Relaxed structures: Sc3IrGa3

In Sc3IrGa3, one Ga atom in 18 (next to 1 Ga and 3 Ir) was replaced by Al, Sn or Hg. All runs used one cell of 42 atoms, in which the atoms and the lattice relaxed.

Sc3IrGa3 (C2/m), relaxed in r2SCAN:
{"group": "C2/m", "cell": {"a": 10.141, "b": 3.995, "c": 13.689, "beta": 107.99}, "sites": [["Ga", "4i", 0.0168, 0.5, 0.2255], ["Ga", "4i", 0.111, 0.5, 0.0744], ["Ga", "4i", 0.1374, 0.5, 0.534], ["Ir", "4i", 0.2376, 0.5, 0.3794], ["Sc", "4i", 0.0242, 0, 0.3783], ["Sc", "4i", 0.1074, 0, 0.9244], ["Sc", "4i", 0.2331, 0, 0.2357]]}

Sc3IrGa3 (C2/m), relaxed in PBEsol:
{"group": "C2/m", "cell": {"a": 10.13, "b": 3.887, "c": 13.728, "beta": 107.69}, "sites": [["Ga", "4i", 0.0135, 0.5, 0.2242], ["Ga", "4i", 0.1106, 0.5, 0.0745], ["Ga", "4i", 0.136, 0.5, 0.533], ["Ir", "4i", 0.2332, 0.5, 0.3771], ["Sc", "4i", 0.0234, 0, 0.3776], ["Sc", "4i", 0.111, 0, 0.925], ["Sc", "4i", 0.2334, 0, 0.2356]]}

Sc3IrGa3 (C2/m), relaxed in HSE06:
{"group": "C2/m", "cell": {"a": 10.155, "b": 4.022, "c": 13.688, "beta": 108.09}, "sites": [["Ga", "4i", 0.0184, 0.5, 0.2267], ["Ga", "4i", 0.1108, 0.5, 0.0746], ["Ga", "4i", 0.1383, 0.5, 0.5345], ["Ir", "4i", 0.2386, 0.5, 0.3808], ["Sc", "4i", 0.0242, 0, 0.3789], ["Sc", "4i", 0.1068, 0, 0.9241], ["Sc", "4i", 0.2332, 0, 0.2368]]}

Al substituting for Ga (next to 1 Ga and 3 Ir) in Sc3IrGa3 (C2/m), 1 in 18, relaxed in r2SCAN:
42
Lattice="5.065 -5.9959 -0.0102 -5.065 -5.9959 0.0102 4.184 0 -13.0425" pbc="T T T"
Ga 5 -9.988 -12.075
Sc 2.782 -7.993 -12.054
Ga 4.998 -5.996 -12.078
Sc 7.852 -5.996 -12.063
Sc 2.782 -3.998 -12.054
Ga 5 -2.004 -12.075
Ga 3.412 -9.994 -10.105
Ga 3.407 -5.996 -10.099
Ga 3.412 -1.998 -10.105
Sc 5.562 -7.972 -9.983
Sc 0.492 -5.996 -9.976
Sc 5.562 -4.019 -9.983
Ir -0.033 -8.015 -8.108
Sc 2.824 -7.994 -8.112
Sc -2.229 -5.996 -8.114
Ir 4.988 -5.996 -8.081
Ir -0.033 -3.977 -8.108
Sc 2.824 -3.998 -8.112
Ga 0.863 -10.001 -6.958
Al 0.684 -5.996 -6.964
Ga 0.863 -1.991 -6.958
Ga 3.39 -9.992 -6.082
Ga 3.257 -5.996 -6.092
Ga 3.39 -2 -6.082
Ir 4.247 -7.956 -4.956
Ir 4.247 -4.035 -4.956
Sc 1.344 -8.016 -4.92
Ir -0.809 -5.996 -4.912
Sc 6.416 -5.996 -4.945
Sc 1.344 -3.976 -4.92
Sc -1.365 -8.032 -3.067
Sc 3.688 -5.996 -3.069
Sc -1.365 -3.96 -3.067
Ga 0.784 -10.004 -2.94
Ga 0.774 -5.996 -2.932
Ga 0.784 -1.988 -2.94
Ga -0.807 -9.998 -0.966
Sc 1.406 -7.995 -0.989
Sc -3.653 -5.996 -0.97
Ga -0.816 -5.996 -0.968
Sc 1.406 -3.996 -0.989
Ga -0.807 -1.994 -0.966

Al substituting for Ga (next to 1 Ga and 3 Ir) in Sc3IrGa3 (C2/m), 1 in 18, relaxed in PBEsol:
42
Lattice="5.0608 -5.8234 -0.0004 -5.0608 -5.8234 0.0004 4.1551 0 -13.1091" pbc="T T T"
Ga 4.968 -9.696 -12.132
Sc 2.72 -7.764 -12.128
Ga 4.963 -5.823 -12.14
Sc 7.786 -5.823 -12.121
Sc 2.72 -3.883 -12.128
Ga 4.968 -1.951 -12.132
Ga 3.364 -9.706 -10.175
Ga 3.351 -5.823 -10.169
Ga 3.364 -1.941 -10.175
Sc 5.544 -7.73 -10.032
Sc 0.473 -5.823 -10.028
Sc 5.544 -3.917 -10.032
Ir -0.087 -7.807 -8.187
Sc 2.795 -7.766 -8.168
Sc -2.229 -5.823 -8.165
Sc 2.795 -3.881 -8.168
Ir -0.087 -3.839 -8.187
Ir 4.93 -5.823 -8.149
Ga 0.868 -9.723 -6.975
Al 0.666 -5.823 -7
Ga 0.868 -1.923 -6.975
Ga 3.377 -9.691 -6.119
Ga 3.209 -5.823 -6.146
Ga 3.377 -1.955 -6.119
Sc 1.328 -7.789 -4.937
Ir 4.271 -7.701 -4.947
Ir -0.784 -5.823 -4.909
Sc 6.429 -5.823 -4.941
Sc 1.328 -3.858 -4.937
Ir 4.271 -3.946 -4.947
Sc -1.373 -7.81 -3.09
Sc 3.671 -5.823 -3.072
Sc -1.373 -3.837 -3.09
Ga 0.806 -9.722 -2.936
Ga 0.792 -5.823 -2.93
Ga 0.806 -1.925 -2.936
Ga -0.803 -9.713 -0.973
Sc 1.438 -7.767 -0.988
Sc -3.616 -5.823 -0.967
Ga -0.814 -5.823 -0.981
Sc 1.438 -3.88 -0.988
Ga -0.803 -1.934 -0.973

Al substituting for Ga (next to 1 Ga and 3 Ir) in Sc3IrGa3 (C2/m), 1 in 18, relaxed in HSE06 (doubtful: the cells may differ in a second way, such as a distortion that only some of them made, so their differences needn't come from the stated change):
42
Lattice="5.1318 -6.1777 -0.0298 -5.1318 -6.1777 0.0298 4.2905 0 -12.6043" pbc="T T T"
Ga 5.123 -10.3 -11.661
Ga 5.132 -6.178 -11.65
Sc 8.029 -6.178 -11.659
Ga 5.123 -2.055 -11.661
Sc 2.897 -8.237 -11.621
Sc 2.897 -4.119 -11.621
Ga 3.535 -10.304 -9.669
Ga 3.557 -6.178 -9.661
Ga 3.535 -2.052 -9.669
Sc 5.651 -8.251 -9.624
Sc 0.522 -6.178 -9.602
Sc 5.651 -4.104 -9.624
Sc 2.898 -8.223 -7.807
Sc -2.212 -6.178 -7.763
Sc 2.898 -4.133 -7.807
Ir 0.006 -8.256 -7.61
Ir 5.046 -6.178 -7.55
Ir 0.006 -4.099 -7.61
Ga 1.009 -10.319 -6.792
Al 0.82 -6.178 -6.764
Ga 1.009 -2.037 -6.792
Ga 3.365 -10.287 -5.831
Ga 3.223 -6.178 -5.811
Ga 3.365 -2.068 -5.831
Ir 4.346 -8.207 -5.053
Ir 4.346 -4.148 -5.053
Ir -0.839 -6.178 -4.921
Sc 1.377 -8.263 -4.805
Sc 6.508 -6.178 -4.823
Sc 1.377 -4.092 -4.805
Sc -1.353 -8.234 -2.98
Sc 3.777 -6.178 -3.026
Sc -1.353 -4.121 -2.98
Ga 0.743 -10.296 -2.939
Ga 0.773 -6.178 -2.929
Ga 0.743 -2.059 -2.939
Sc 1.4 -8.239 -0.974
Sc -3.731 -6.178 -0.958
Sc 1.4 -4.116 -0.974
Ga -0.834 -10.295 -0.95
Ga -0.826 -6.178 -0.941
Ga -0.834 -2.06 -0.95

Sn substituting for Ga (next to 1 Ga and 3 Ir) in Sc3IrGa3 (C2/m), 1 in 18, relaxed in r2SCAN:
42
Lattice="5.0659 -6.0538 -0.0091 -5.0659 -6.0538 0.0091 4.1817 0 -13.0503" pbc="T T T"
Ga 4.992 -10.094 -12.096
Sc 2.773 -8.074 -12.082
Ga 4.983 -6.054 -12.085
Sc 7.835 -6.054 -12.074
Sc 2.773 -4.034 -12.082
Ga 4.992 -2.014 -12.096
Ga 3.4 -10.09 -10.136
Ga 3.378 -6.054 -10.113
Ga 3.4 -2.018 -10.136
Sc 5.551 -8.049 -10.017
Sc 0.46 -6.054 -10.017
Sc 5.551 -4.059 -10.017
Ir 5.058 -6.054 -8.17
Ir -0.114 -8.188 -8.135
Sc 2.864 -8.089 -8.127
Sc -2.229 -6.054 -8.133
Sc 2.864 -4.018 -8.127
Ir -0.114 -3.92 -8.135
Ga 0.843 -10.123 -6.952
Sn 0.848 -6.054 -6.963
Ga 0.843 -1.985 -6.952
Ga 3.352 -10.118 -6.083
Ga 3.497 -6.054 -6.075
Ga 3.352 -1.989 -6.083
Ir 4.242 -8.122 -4.951
Ir 4.242 -3.986 -4.951
Sc 1.389 -8.115 -4.859
Ir -0.884 -6.054 -4.859
Sc 6.43 -6.054 -4.911
Sc 1.389 -3.992 -4.859
Sc 3.706 -6.054 -3.09
Sc -1.381 -8.054 -3.033
Sc -1.381 -4.054 -3.033
Ga 0.752 -10.097 -2.928
Ga 0.789 -6.054 -2.927
Ga 0.752 -2.011 -2.928
Ga -0.831 -10.098 -0.966
Sc 1.387 -8.079 -0.981
Sc -3.679 -6.054 -0.981
Ga -0.814 -6.054 -0.965
Sc 1.387 -4.029 -0.981
Ga -0.831 -2.01 -0.966

Sn substituting for Ga (next to 1 Ga and 3 Ir) in Sc3IrGa3 (C2/m), 1 in 18, relaxed in PBEsol:
42
Lattice="5.0512 -5.9257 0.0012 -5.0512 -5.9257 -0.0012 4.1431 0 -13.0448" pbc="T T T"
Ga 4.952 -9.879 -12.086
Sc 2.711 -7.902 -12.086
Ga 4.941 -5.926 -12.083
Sc 7.76 -5.926 -12.061
Sc 2.711 -3.95 -12.086
Ga 4.952 -1.973 -12.086
Ga 3.341 -9.875 -10.144
Ga 3.324 -5.926 -10.124
Ga 3.341 -1.977 -10.144
Sc 5.515 -7.876 -10.02
Sc 0.441 -5.926 -10.011
Sc 5.515 -3.976 -10.02
Ir -0.153 -8.018 -8.166
Ir 4.998 -5.926 -8.176
Ir -0.153 -3.833 -8.166
Sc 2.829 -7.907 -8.135
Sc -2.242 -5.926 -8.145
Sc 2.829 -3.945 -8.135
Sn 0.833 -5.926 -6.959
Ga 0.837 -9.907 -6.938
Ga 0.837 -1.945 -6.938
Ga 3.321 -9.897 -6.091
Ga 3.462 -5.926 -6.077
Ga 3.321 -1.954 -6.091
Sc 1.381 -7.94 -4.852
Ir 4.247 -7.949 -4.909
Sc 6.413 -5.926 -4.893
Sc 1.381 -3.911 -4.852
Ir 4.247 -3.903 -4.909
Ir -0.864 -5.926 -4.846
Sc 3.686 -5.926 -3.079
Sc -1.383 -7.892 -3.033
Sc -1.383 -3.96 -3.033
Ga 0.776 -9.887 -2.911
Ga 0.802 -5.926 -2.916
Ga 0.776 -1.964 -2.911
Ga -0.829 -9.888 -0.966
Sc 1.409 -7.907 -0.974
Sc -3.641 -5.926 -0.977
Ga -0.815 -5.926 -0.97
Sc 1.409 -3.944 -0.974
Ga -0.829 -1.963 -0.966

Sn substituting for Ga (next to 1 Ga and 3 Ir) in Sc3IrGa3 (C2/m), 1 in 18, relaxed in HSE06:
42
Lattice="5.0734 -6.0748 -0.0128 -5.0734 -6.0748 0.0128 4.1975 0 -13.0749" pbc="T T T"
Ga 5.006 -10.13 -12.116
Sc 2.786 -8.105 -12.102
Ga 4.994 -6.075 -12.102
Sc 7.858 -6.075 -12.099
Sc 2.786 -4.044 -12.102
Ga 5.006 -2.02 -12.116
Ga 3.426 -10.129 -10.14
Ga 3.392 -6.075 -10.122
Ga 3.426 -2.02 -10.14
Sc 5.566 -8.07 -10.019
Sc 0.467 -6.075 -10.019
Sc 5.566 -4.08 -10.019
Ir 5.071 -6.075 -8.181
Ir -0.101 -8.22 -8.132
Sc 2.871 -8.123 -8.132
Sc -2.22 -6.075 -8.133
Sc 2.871 -4.027 -8.132
Ir -0.101 -3.929 -8.132
Ga 0.845 -10.163 -6.97
Sn 0.842 -6.075 -6.978
Ga 0.845 -1.986 -6.97
Ga 3.373 -10.162 -6.091
Ga 3.503 -6.075 -6.083
Ga 3.373 -1.987 -6.091
Ir 4.252 -8.155 -4.988
Ir 4.252 -3.995 -4.988
Sc 1.403 -8.135 -4.875
Ir -0.883 -6.075 -4.871
Sc 6.438 -6.075 -4.93
Sc 1.403 -4.014 -4.875
Sc -1.382 -8.076 -3.051
Sc 3.715 -6.075 -3.115
Sc -1.382 -4.074 -3.051
Ga 0.74 -10.13 -2.951
Ga 0.74 -2.019 -2.951
Ga 0.787 -6.075 -2.939
Ga -0.831 -10.131 -0.973
Sc 1.386 -8.109 -0.984
Sc -3.687 -6.075 -0.987
Ga -0.81 -6.075 -0.967
Sc 1.386 -4.041 -0.984
Ga -0.831 -2.018 -0.973

Hg substituting for Ga (next to 1 Ga and 3 Ir) in Sc3IrGa3 (C2/m), 1 in 18, relaxed in r2SCAN:
42
Lattice="5.0891 -5.9084 0.0008 -5.0891 -5.9084 -0.0008 4.1759 0 -13.2631" pbc="T T T"
Ga 4.974 -9.853 -12.295
Sc 2.734 -7.872 -12.275
Ga 4.969 -5.908 -12.286
Sc 7.818 -5.908 -12.299
Sc 2.734 -3.945 -12.275
Ga 4.974 -1.963 -12.295
Ga 3.362 -9.863 -10.344
Ga 3.394 -5.908 -10.288
Ga 3.362 -1.954 -10.344
Sc 5.555 -7.884 -10.171
Sc 0.454 -5.908 -10.153
Sc 5.555 -3.933 -10.171
Ir -0.19 -7.944 -8.335
Sc 2.886 -7.91 -8.269
Sc -2.252 -5.908 -8.265
Ir 5.022 -5.908 -8.281
Ir -0.19 -3.872 -8.335
Sc 2.886 -3.907 -8.269
Ga 0.817 -9.834 -7.071
Ga 0.817 -1.983 -7.071
Hg 0.995 -5.908 -7.034
Ga 3.351 -9.872 -6.196
Ga 3.351 -1.945 -6.196
Ga 3.541 -5.908 -6.15
Ir 4.288 -7.943 -4.978
Sc 6.444 -5.908 -4.992
Ir 4.288 -3.873 -4.978
Sc 1.373 -7.913 -4.935
Ir -0.894 -5.908 -4.92
Sc 1.373 -3.904 -4.935
Sc -1.404 -7.86 -3.09
Sc 3.708 -5.908 -3.127
Sc -1.404 -3.957 -3.09
Ga 0.767 -9.856 -2.952
Ga 0.783 -5.908 -2.966
Ga 0.767 -1.961 -2.952
Ga -0.824 -9.848 -0.987
Sc 1.413 -7.881 -0.995
Sc -3.679 -5.908 -1
Ga -0.811 -5.908 -0.981
Sc 1.413 -3.935 -0.995
Ga -0.824 -1.969 -0.987

Hg substituting for Ga (next to 1 Ga and 3 Ir) in Sc3IrGa3 (C2/m), 1 in 18, relaxed in PBEsol (doubtful: it relaxed to a cell whose proportions differ from the given one's by over 8%):
42
Lattice="5.1707 -5.4391 0.0342 -5.1707 -5.4391 -0.0342 4.1559 0 -13.7346" pbc="T T T"
Ga 4.945 -9.094 -12.726
Sc 2.597 -7.266 -12.73
Ga 4.941 -5.439 -12.717
Sc 7.753 -5.439 -12.691
Sc 2.597 -3.612 -12.73
Ga 4.945 -1.784 -12.726
Ga 3.311 -9.073 -10.729
Ga 3.339 -5.439 -10.698
Ga 3.311 -1.805 -10.729
Sc 5.589 -7.263 -10.509
Sc 0.416 -5.439 -10.508
Sc 5.589 -3.615 -10.509
Ir -0.334 -7.282 -8.725
Sc -2.419 -5.439 -8.653
Ir -0.334 -3.596 -8.725
Sc 2.847 -7.255 -8.576
Ir 4.942 -5.439 -8.626
Sc 2.847 -3.623 -8.576
Ga 0.771 -9.013 -7.301
Hg 0.972 -5.439 -7.251
Ga 0.771 -1.865 -7.301
Ga 3.337 -9.126 -6.471
Ga 3.337 -1.752 -6.471
Ga 3.593 -5.439 -6.359
Sc 6.471 -5.439 -5.153
Ir 4.431 -7.402 -5.066
Sc 1.43 -7.252 -5.089
Sc 1.43 -3.626 -5.089
Ir 4.431 -3.476 -5.066
Ir -0.816 -5.439 -5.042
Sc 3.745 -5.439 -3.295
Sc -1.466 -7.221 -3.188
Sc -1.466 -3.657 -3.188
Ga 0.801 -9.065 -3.03
Ga 0.826 -5.439 -3.028
Ga 0.801 -1.813 -3.03
Sc -3.632 -5.439 -1.063
Ga -0.821 -9.098 -1.027
Sc 1.531 -7.266 -1.005
Ga -0.795 -5.439 -1.002
Sc 1.531 -3.612 -1.005
Ga -0.821 -1.78 -1.027

Hg substituting for Ga (next to 1 Ga and 3 Ir) in Sc3IrGa3 (C2/m), 1 in 18, relaxed in HSE06:
42
Lattice="5.0998 -5.9033 -0.0005 -5.0998 -5.9033 0.0005 4.1881 0 -13.3349" pbc="T T T"
Ga 4.981 -9.846 -12.361
Ga 4.979 -5.903 -12.352
Sc 7.833 -5.903 -12.372
Ga 4.981 -1.961 -12.361
Sc 2.74 -7.868 -12.337
Sc 2.74 -3.939 -12.337
Ga 3.379 -9.862 -10.392
Ga 3.379 -1.945 -10.392
Ga 3.415 -5.903 -10.338
Sc 5.569 -7.882 -10.207
Sc 0.461 -5.903 -10.194
Sc 5.569 -3.925 -10.207
Ir -0.191 -7.926 -8.376
Ir -0.191 -3.881 -8.376
Sc 2.906 -7.906 -8.306
Sc -2.255 -5.903 -8.3
Ir 5.028 -5.903 -8.321
Sc 2.906 -3.9 -8.306
Ga 0.807 -9.822 -7.113
Hg 0.994 -5.903 -7.066
Ga 0.807 -1.985 -7.113
Ga 3.367 -9.866 -6.228
Ga 3.557 -5.903 -6.178
Ga 3.367 -1.94 -6.228
Sc 1.378 -7.908 -4.964
Ir 4.303 -7.942 -5.009
Ir -0.89 -5.903 -4.954
Sc 6.455 -5.903 -5.03
Sc 1.378 -3.899 -4.964
Ir 4.303 -3.865 -5.009
Sc 3.714 -5.903 -3.164
Sc -1.409 -7.847 -3.123
Sc -1.409 -3.959 -3.123
Ga 0.759 -9.852 -2.976
Ga 0.776 -5.903 -2.986
Ga 0.759 -1.955 -2.976
Ga -0.821 -9.838 -0.996
Sc 1.419 -7.877 -1.005
Sc -3.686 -5.903 -1.007
Ga -0.808 -5.903 -0.986
Sc 1.419 -3.929 -1.005
Ga -0.821 -1.969 -0.996
